Relaxed structures: TiMoGe2Si2

In TiMoGe2Si2, every Ti atom was replaced by V or Nb. Each began in the structure of TiMoGe2Si2, and the atoms and the lattice relaxed within its symmetry.

TiMoGe2Si2 (F222), relaxed in r2SCAN (VASP):
{"group": "F222", "cell": {"a": 4.793, "b": 8.511, "c": 8.59}, "sites": [["Ge", "8i", 0.25, 0.0899, 0.25], ["Mo", "4d", 0.25, 0.25, 0.75], ["Si", "8f", 0, 0.1523, 0], ["Ti", "4b", 0, 0, 0.5]]}

VMoGe2Si2 (F222), relaxed in PBE (VASP):
{"group": "F222", "cell": {"a": 4.716, "b": 8.466, "c": 8.586}, "sites": [["Ge", "8i", 0.25, 0.0871, 0.25], ["Mo", "4d", 0.25, 0.25, 0.75], ["Si", "8f", 0, 0.1568, 0], ["V", "4b", 0, 0, 0.5]]}

NbMoGe2Si2 (F222), relaxed in PBE (VASP):
{"group": "F222", "cell": {"a": 4.821, "b": 8.629, "c": 8.743}, "sites": [["Ge", "8i", 0.25, 0.0924, 0.25], ["Mo", "4d", 0.25, 0.25, 0.75], ["Nb", "4b", 0, 0, 0.5], ["Si", "8f", 0, 0.1578, 0]]}

VMoGe2Si2 (F222), held on the lattice of TiMoGe2Si2, relaxed in r2SCAN (VASP):
{"group": "F222", "cell": {"a": 4.794, "b": 8.511, "c": 8.59}, "sites": [["Ge", "8i", 0.25, 0.0873, 0.25], ["Mo", "4d", 0.25, 0.25, 0.75], ["Si", "8f", 0, 0.1559, 0], ["V", "4b", 0, 0, 0.5]]}

VMoGe2Si2 (F222), held on the lattice of TiMoGe2Si2, relaxed in PBE (VASP):
{"group": "F222", "cell": {"a": 4.83, "b": 8.527, "c": 8.65}, "sites": [["Ge", "8i", 0.25, 0.0864, 0.25], ["Mo", "4d", 0.25, 0.25, 0.75], ["Si", "8f", 0, 0.1578, 0], ["V", "4b", 0, 0, 0.5]]}
